Cubic Ni2AuGa from first principles

This crystal was derived from Ni2AuSn (Fm-3m) by replacing Sn by Ga.

Structure relaxed by r2SCAN in our DFT code. Relaxed separately: the hybrid HSE06 (our DFT code), PBEsol (our DFT code) and the machine-learned potential MACE-MPA-0.

Computing times, on virtual CPUs of a shared AMD EPYC server
Method | k-points | One run
r2SCAN (our DFT code) | 10×10×10 | 22 s on 1 CPU
r2SCAN (VASP) | 10×10×10 | not given
PBEsol (our DFT code) | 10×10×10 | 18 s on 1 CPU
r2SCAN+SOC (VASP) | 10×10×10 | not given
LAK (VASP) | 10×10×10 | not given
HSE06 (our DFT code) | 8×8×8 | 36 s on 2 CPUs
MACE-MPA-0 | n/a | under 1 s on 1 CPU
PBEsol+DMFT (w2dynamics) | 18×18×18 | not given
One run is the wall time to compute the 4-atom cell from scratch, at fixed geometry with those k-points, plus any analysis of its bands, orbitals and charges, which differs between methods. DMFT's k-points and times are for primitive cells, which can have fewer atoms, and one run covers its bands and all the iterations of its loop.

A machine-learned potential finds that this structure, once disturbed, distorts and gains at least 23 meV per atom. The properties listed below are for a state with no moment on Ni. The Fermi velocity is from interpolated bands, which at times puts it 10 to 20% too low. HSE06 tends to make a metal's bands too wide and its moments too large, so a GGA is often nearer to measurement. The density of states is a broadened average over interpolated bands, and can be 20% or more from the value at the Fermi level itself.

data_Ni2AuGa
_symmetry_space_group_name_H-M 'Fm-3m'
_symmetry_Int_Tables_number 225
_cell_length_a 5.924
_cell_length_b 5.924
_cell_length_c 5.924
_cell_angle_alpha 90
_cell_angle_beta 90
_cell_angle_gamma 90
loop_
_atom_site_label
_atom_site_fract_x
_atom_site_fract_y
_atom_site_fract_z
Ni1 0.25 0.25 0.25
Ga1 0 0 0.5
Au1 0 0 0

Property | r2SCAN | HSE06 | PBEsol | MACE-MPA-0
Formation energy (eV/atom) | −0.132 | −0.161 | −0.196 | −0.159
Volume per atom (Å³) | 13.00 | 13.03 | 12.85 | 13.48
Density of states at E_F (states/eV per atom) | 0.55 | 0.38 | 0.57 | n/a
Highest phonon at Γ (cm⁻¹) | 212 | 213 | 216 | 184
Mean Fermi velocity (10⁵ m/s) | 5.7 | 8.5 | 5.5 | n/a

It has no band gap in r2SCAN, and the states at the Fermi level are mainly Ni d. It has none in HSE06 either. Dynamical mean-field theory (PBEsol+DMFT in w2dynamics; U = 8.5 eV and J = 0.93 eV on Ni d) describes the paramagnet at 600 K. Such results depend on U and J. The paramagnet is a Fermi liquid. It has a mass enhancement of 1.4 and no large unscreened d moment.

At 0 K, r2SCAN finds no imaginary vibration at the zone centre, though PBEsol finds it unstable against strain.